Relaxed structures: MnB2SnO6

One point defect at a time was put into MnB2SnO6: Sn-on-Mn antisite; Sn vacancy; H interstitial. The perfect cell has 40 atoms. Its lattice was held, and the atoms relaxed.

A neutral Sn-on-Mn antisite in MnB2SnO6 (R-3), 40-atom cell, spin-polarized, relaxed in r2SCAN:
{"group": "R-3", "cell": {"a": 9.552, "c": 15.319}, "sites": [["B", "6c", 0, 0, 0.2471], ["B", "18f", 0.0065, 0.5032, 0.2428], ["Mn", "9e", 0, 0.5, 0], ["O", "18f", 0.007, 0.6462, 0.7511], ["O", "18f", 0.0081, 0.1481, 0.7522], ["O", "18f", 0.0226, 0.8411, 0.5795], ["O", "18f", 0.0234, 0.2014, 0.0962], ["Sn", "3a", 0, 0, 0], ["Sn", "3b", 0, 0, 0.5], ["Sn", "9d", 0, 0.5, 0.5]]}

A neutral Sn-on-Mn antisite in MnB2SnO6 (R-3), 40-atom cell, spin-polarized, relaxed in PBEsol:
{"group": "R-3", "cell": {"a": 9.551, "c": 15.241}, "sites": [["B", "6c", 0, 0, 0.2477], ["B", "18f", 0.0069, 0.5033, 0.2429], ["Mn", "9e", 0, 0.5, 0], ["O", "18f", 0.005, 0.6458, 0.7504], ["O", "18f", 0.0066, 0.1479, 0.7514], ["O", "18f", 0.0208, 0.8391, 0.58], ["O", "18f", 0.0243, 0.2001, 0.0962], ["Sn", "3a", 0, 0, 0], ["Sn", "3b", 0, 0, 0.5], ["Sn", "9d", 0, 0.5, 0.5]]}

A neutral Sn-on-Mn antisite in MnB2SnO6 (R-3), 40-atom cell, spin-polarized, relaxed in r2SCAN+rVV10:
{"group": "R-3", "cell": {"a": 9.536, "c": 15.216}, "sites": [["B", "6c", 0, 0, 0.2475], ["B", "18f", 0.0066, 0.5032, 0.243], ["Mn", "9e", 0, 0.5, 0], ["O", "18f", 0.0068, 0.6464, 0.7508], ["O", "18f", 0.0079, 0.1482, 0.7519], ["O", "18f", 0.0222, 0.8408, 0.5798], ["O", "18f", 0.0236, 0.2012, 0.0962], ["Sn", "3a", 0, 0, 0], ["Sn", "3b", 0, 0, 0.5], ["Sn", "9d", 0, 0.5, 0.5]]}

A neutral Sn vacancy in MnB2SnO6 (R-3), 40-atom cell, spin-polarized, relaxed in r2SCAN:
{"group": "R-3", "cell": {"a": 9.552, "c": 15.319}, "sites": [["B", "6c", 0, 0, 0.2465], ["B", "18f", 0.0004, 0.4927, 0.745], ["Mn", "3a", 0, 0, 0], ["Mn", "9e", 0, 0.5, 0], ["O", "18f", 0.0008, 0.8556, 0.2446], ["O", "18f", 0.0036, 0.3644, 0.2436], ["O", "18f", 0.0147, 0.1804, 0.0834], ["O", "18f", 0.0171, 0.8152, 0.6069], ["Sn", "9d", 0, 0.5, 0.5]]}

A neutral Sn vacancy in MnB2SnO6 (R-3), 40-atom cell, spin-polarized, relaxed in PBEsol:
{"group": "R-3", "cell": {"a": 9.551, "c": 15.241}, "sites": [["B", "6c", 0, 0, 0.2478], ["B", "18f", 0.0005, 0.4927, 0.7446], ["Mn", "3a", 0, 0, 0], ["Mn", "9e", 0, 0.5, 0], ["O", "18f", 0.0033, 0.8563, 0.2457], ["O", "18f", 0.0054, 0.365, 0.2438], ["O", "18f", 0.0152, 0.1792, 0.0832], ["O", "18f", 0.0162, 0.8142, 0.6074], ["Sn", "9d", 0, 0.5, 0.5]]}

A neutral Sn vacancy in MnB2SnO6 (R-3), 40-atom cell, spin-polarized, relaxed in r2SCAN+rVV10:
{"group": "R-3", "cell": {"a": 9.536, "c": 15.216}, "sites": [["B", "6c", 0, 0, 0.2471], ["B", "18f", 0.0003, 0.5074, 0.2548], ["Mn", "3a", 0, 0, 0], ["Mn", "9e", 0, 0.5, 0], ["O", "18f", 0.0012, 0.8556, 0.245], ["O", "18f", 0.0038, 0.3639, 0.2437], ["O", "18f", 0.015, 0.1805, 0.0833], ["O", "18f", 0.0166, 0.8158, 0.6061], ["Sn", "9d", 0, 0.5, 0.5]]}

A neutral H interstitial in MnB2SnO6 (R-3), 40-atom cell, spin-polarized, relaxed in r2SCAN:
41
Lattice="0 5.515 5.1062 4.7761 2.7575 -5.1062 -4.7761 2.7575 -5.1062" pbc="T T T"
O 0.659 4.348 -6.501
B -0.039 5.531 -6.409
O 0.626 6.741 -6.448
O -1.391 5.484 -6.254
H 2.259 2.821 -5.09
Mn 2.319 6.942 -5.106
Mn 0.021 10.979 -5.056
O 1.705 3.144 -4.313
B 2.358 4.307 -3.881
O -0.756 9.438 -3.857
O -3.055 2.917 -3.77
B -0.042 8.278 -3.769
O 1.344 8.318 -3.757
B -2.427 4.139 -3.728
O -1.051 4.171 -3.735
O 3.702 4.204 -3.747
O -3.149 5.303 -3.725
O 1.619 5.422 -3.712
O -0.692 7.064 -3.729
Sn 2.338 9.65 -2.553
Sn 2.306 1.382 -2.49
Sn -0.07 5.509 -2.534
Sn 4.733 5.511 -2.546
O 0.602 3.9 -1.421
O 3.058 5.68 -1.365
B 2.318 6.821 -1.381
O -1.48 2.704 -1.295
B -0.096 2.714 -1.287
O -1.71 5.706 -1.309
O -3.82 6.827 -1.337
O 0.95 6.807 -1.318
B -2.45 6.863 -1.342
O -1.811 8.072 -1.313
O 2.956 8.06 -1.308
O 0.585 1.541 -1.142
Mn 2.336 4.124 0.019
Mn -0.209 8.275 -0.046
O -0.731 4.284 1.349
B -0.047 5.482 1.334
O 1.312 5.488 1.261
O -0.752 6.676 1.38

A neutral H interstitial in MnB2SnO6 (R-3), 40-atom cell, spin-polarized, relaxed in PBEsol:
41
Lattice="0 5.5141 5.0803 4.7754 2.7571 -5.0803 -4.7754 2.7571 -5.0803" pbc="T T T"
Sn 2.331 4.137 -7.62
O 0.626 4.346 -6.467
B -0.045 5.549 -6.358
O 0.65 6.748 -6.4
O -1.402 5.539 -6.187
H 2.275 2.814 -5.088
Mn 2.319 6.929 -5.075
Mn 0.025 10.987 -5.031
O 1.701 3.128 -4.279
B 2.355 4.298 -3.857
O -0.713 9.464 -3.911
O -3.079 2.927 -3.753
B -0.031 8.286 -3.779
B -2.427 4.142 -3.717
O -1.047 4.152 -3.725
O 3.706 4.187 -3.727
O -3.133 5.322 -3.717
O 1.622 5.428 -3.701
O -0.715 7.085 -3.716
O 1.361 8.294 -3.746
Sn 2.307 1.378 -2.484
Sn -0.078 5.51 -2.523
Sn 4.737 5.514 -2.531
O 0.618 3.883 -1.414
O 3.042 5.664 -1.355
B 2.311 6.814 -1.37
O -1.493 2.718 -1.278
B -0.104 2.708 -1.262
O -1.725 5.677 -1.292
O 0.94 6.824 -1.316
O -3.817 6.86 -1.336
B -2.44 6.859 -1.311
O 2.957 8.058 -1.268
O -1.776 8.053 -1.247
O 0.563 1.525 -1.089
Mn 2.33 4.119 0.012
Mn -0.192 8.267 -0.031
O 1.31 5.452 1.158
O -0.761 4.283 1.343
B -0.049 5.47 1.297
O -0.728 6.682 1.383

A neutral H interstitial in MnB2SnO6 (R-3), 40-atom cell, spin-polarized, relaxed in r2SCAN+rVV10:
41
Lattice="0 5.5056 5.0721 4.768 2.7528 -5.0721 -4.768 2.7528 -5.0721" pbc="T T T"
O 0.658 4.336 -6.455
B -0.039 5.52 -6.364
O 0.629 6.728 -6.402
O -1.39 5.474 -6.21
H 2.257 2.813 -5.058
Mn 2.314 6.931 -5.072
Mn 0.017 10.96 -5.021
O 1.7 3.137 -4.281
B 2.355 4.3 -3.854
O -0.759 9.423 -3.832
O -3.052 2.912 -3.75
B -2.422 4.132 -3.708
O -1.046 4.16 -3.713
O 3.699 4.193 -3.723
O -3.14 5.297 -3.703
O 1.619 5.417 -3.687
O -0.694 7.05 -3.71
B -0.045 8.264 -3.746
O 1.341 8.303 -3.735
Sn 2.297 1.386 -2.478
Sn -0.07 5.501 -2.517
Sn 4.727 5.502 -2.529
Sn 2.335 9.634 -2.537
O 0.605 3.894 -1.409
O 3.052 5.666 -1.352
B 2.315 6.807 -1.37
O -1.479 2.703 -1.282
B -0.096 2.711 -1.273
O -1.707 5.697 -1.296
O -3.816 6.818 -1.323
O 0.947 6.799 -1.304
B -2.447 6.855 -1.331
O 2.957 8.045 -1.298
O -1.807 8.062 -1.308
O 0.583 1.537 -1.129
Mn 2.33 4.116 0.018
Mn -0.207 8.259 -0.048
O -0.733 4.276 1.335
B -0.046 5.473 1.321
O 1.312 5.476 1.251
O -0.749 6.667 1.368
